Relaxed structures: SnSe

In SnSe, one Sn atom in 27 was replaced by Be or Rh. All runs used one cell of 54 atoms, in which the atoms and the lattice relaxed.

Be substituting for Sn in SnSe (Fm-3m), 1 in 27, relaxed in r2SCAN (doubtful: the cells may differ in a second way, such as a distortion that only some of them made, so their differences needn't come from the stated change):
{"group": "R3m", "cell": {"a": 12.645, "c": 32.287}, "sites": [["Be", "3a", 0, 0, 0.0383], ["Se", "3a", 0, 0, 0.1617], ["Se", "3a", 0, 0, 0.4909], ["Se", "3a", 0, 0, 0.8286], ["Se", "9b", 0.0985, 0.1971, 0.0481], ["Se", "9b", 0.1094, 0.5547, 0.0497], ["Se", "9b", 0.1104, 0.5552, 0.3834], ["Se", "9b", 0.2207, 0.4414, 0.2749], ["Se", "9b", 0.2209, 0.4417, 0.6055], ["Se", "9b", 0.2221, 0.4442, 0.9391], ["Se", "18c", 0.0016, 0.3315, 0.4956], ["Sn", "3a", 0, 0, 0.3366], ["Sn", "3a", 0, 0, 0.6693], ["Sn", "9b", 0.1068, 0.5534, 0.2263], ["Sn", "9b", 0.1108, 0.2216, 0.8922], ["Sn", "9b", 0.1109, 0.5555, 0.8926], ["Sn", "9b", 0.2197, 0.1099, 0.4469], ["Sn", "9b", 0.2213, 0.4426, 0.4481], ["Sn", "9b", 0.2217, 0.4434, 0.7813], ["Sn", "18c", 0.0054, 0.3351, 0.669]]}

Be substituting for Sn in SnSe (Fm-3m), 1 in 27, relaxed in PBEsol:
{"group": "R3m", "cell": {"a": 12.542, "c": 31.05}, "sites": [["Be", "3a", 0, 0, 0.0403], ["Se", "3a", 0, 0, 0.1661], ["Se", "3a", 0, 0, 0.4954], ["Se", "3a", 0, 0, 0.8323], ["Se", "9b", 0.0994, 0.1988, 0.0513], ["Se", "9b", 0.1098, 0.5549, 0.0537], ["Se", "9b", 0.1105, 0.5552, 0.3882], ["Se", "9b", 0.2214, 0.4427, 0.9436], ["Se", "9b", 0.2216, 0.4431, 0.6094], ["Se", "9b", 0.2216, 0.4431, 0.278], ["Se", "18c", 0.0002, 0.3318, 0.4994], ["Sn", "3a", 0, 0, 0.3342], ["Sn", "3a", 0, 0, 0.6677], ["Sn", "9b", 0.1044, 0.5522, 0.2248], ["Sn", "9b", 0.1099, 0.2198, 0.8905], ["Sn", "9b", 0.1108, 0.5554, 0.89], ["Sn", "9b", 0.2171, 0.1085, 0.4457], ["Sn", "9b", 0.2209, 0.4417, 0.7799], ["Sn", "9b", 0.2217, 0.4433, 0.4452], ["Sn", "18c", 0.0046, 0.3357, 0.6668]]}

Rh substituting for Sn in SnSe (Fm-3m), 1 in 27, spin-polarized, relaxed in r2SCAN:
{"group": "Fm-3m", "cell": {"a": 17.934}, "sites": [["Rh", "4a", 0, 0, 0], ["Se", "4b", 0, 0, 0.5], ["Se", "24e", 0, 0, 0.1544], ["Se", "32f", 0.1664, 0.1664, 0.1664], ["Se", "48i", 0, 0.1667, 0.3333], ["Sn", "24e", 0, 0, 0.3318], ["Sn", "32f", 0.1661, 0.1661, 0.3339], ["Sn", "48h", 0, 0.164, 0.164]]}

Rh substituting for Sn in SnSe (Fm-3m), 1 in 27, spin-polarized, relaxed in PBEsol (doubtful):
{"group": "Fm-3m", "cell": {"a": 17.699}, "sites": [["Rh", "4a", 0, 0, 0], ["Se", "4b", 0, 0, 0.5], ["Se", "24e", 0, 0, 0.1468], ["Se", "32f", 0.1662, 0.1662, 0.1662], ["Se", "48i", 0, 0.166, 0.334], ["Sn", "24e", 0, 0, 0.3292], ["Sn", "32f", 0.1666, 0.1666, 0.3334], ["Sn", "48h", 0, 0.1647, 0.1647]]}
